Relaxed structures: Sb

Biaxial strain was applied to pure Sb in the (10-10) plane. Positive strain is tensile. The atoms and the rest of the lattice relaxed, so that the only stress is the imposed one.

Sb (R-3m), -2% biaxial strain in the (10-10) plane, relaxed in PBEsol (our DFT code):
{"group": "C2/m", "cell": {"a": 7.608, "b": 4.234, "c": 4.462, "beta": 125.88}, "sites": [["Sb", "4i", 0.2398, 0.5, 0.2121]]}

Sb (R-3m), -2% biaxial strain in the (10-10) plane, relaxed in r2SCAN (our DFT code):
{"group": "C2/m", "cell": {"a": 7.636, "b": 4.255, "c": 4.617, "beta": 124.75}, "sites": [["Sb", "4i", 0.2352, 0.5, 0.1983]]}

Sb (R-3m), -2% biaxial strain in the (10-10) plane, relaxed in PBE (SIESTA):
{"group": "C2/m", "cell": {"a": 7.736, "b": 4.315, "c": 4.63, "beta": 124.99}, "sites": [["Sb", "4i", 0.2358, 0.5, 0.2034]]}

Sb (R-3m), -1% biaxial strain in the (10-10) plane, relaxed in PBEsol (our DFT code):
{"group": "C2/m", "cell": {"a": 7.546, "b": 4.277, "c": 4.457, "beta": 124.98}, "sites": [["Sb", "4i", 0.2374, 0.5, 0.2094]]}

Sb (R-3m), +1% biaxial strain in the (10-10) plane, relaxed in PBEsol (our DFT code):
{"group": "C2/m", "cell": {"a": 7.427, "b": 4.363, "c": 4.453, "beta": 123.21}, "sites": [["Sb", "4i", 0.2345, 0.5, 0.2051]]}

Sb (R-3m), +1% biaxial strain in the (10-10) plane, relaxed in r2SCAN (our DFT code):
{"group": "C2/m", "cell": {"a": 7.471, "b": 4.385, "c": 4.614, "beta": 122.07}, "sites": [["Sb", "4i", 0.23, 0.5, 0.1916]]}

Sb (R-3m), +1% biaxial strain in the (10-10) plane, relaxed in PBE (SIESTA):
{"group": "C2/m", "cell": {"a": 7.577, "b": 4.447, "c": 4.634, "beta": 122.48}, "sites": [["Sb", "4i", 0.2317, 0.5, 0.1966]]}

Sb (R-3m), +2% biaxial strain in the (10-10) plane, relaxed in PBEsol (our DFT code):
{"group": "C2/m", "cell": {"a": 7.371, "b": 4.406, "c": 4.454, "beta": 122.36}, "sites": [["Sb", "4i", 0.2337, 0.5, 0.2029]]}

Sb (R-3m), +2% biaxial strain in the (10-10) plane, relaxed in r2SCAN (our DFT code):
{"group": "C2/m", "cell": {"a": 7.421, "b": 4.429, "c": 4.618, "beta": 121.24}, "sites": [["Sb", "4i", 0.229, 0.5, 0.1896]]}

Sb (R-3m), +2% biaxial strain in the (10-10) plane, relaxed in PBE (SIESTA):
{"group": "C2/m", "cell": {"a": 7.53, "b": 4.491, "c": 4.64, "beta": 121.7}, "sites": [["Sb", "4i", 0.2308, 0.5, 0.1944]]}

Sb (R-3m), +2% biaxial strain in the (10-10) plane, other dimensions held, relaxed in PBEsol (our DFT code):
{"group": "C2/m", "cell": {"a": 7.482, "b": 4.406, "c": 4.515, "beta": 123.54}, "sites": [["Sb", "4i", 0.2346, 0.5, 0.2012]]}

Sb (R-3m), +2% biaxial strain in the (10-10) plane, other dimensions held, relaxed in r2SCAN (our DFT code):
{"group": "C2/m", "cell": {"a": 7.52, "b": 4.429, "c": 4.677, "beta": 122.41}, "sites": [["Sb", "4i", 0.2305, 0.5, 0.1882]]}

Sb (R-3m), +2% biaxial strain in the (10-10) plane, other dimensions held, relaxed in PBE (SIESTA):
{"group": "C2/m", "cell": {"a": 7.626, "b": 4.491, "c": 4.696, "beta": 122.78}, "sites": [["Sb", "4i", 0.232, 0.5, 0.193]]}
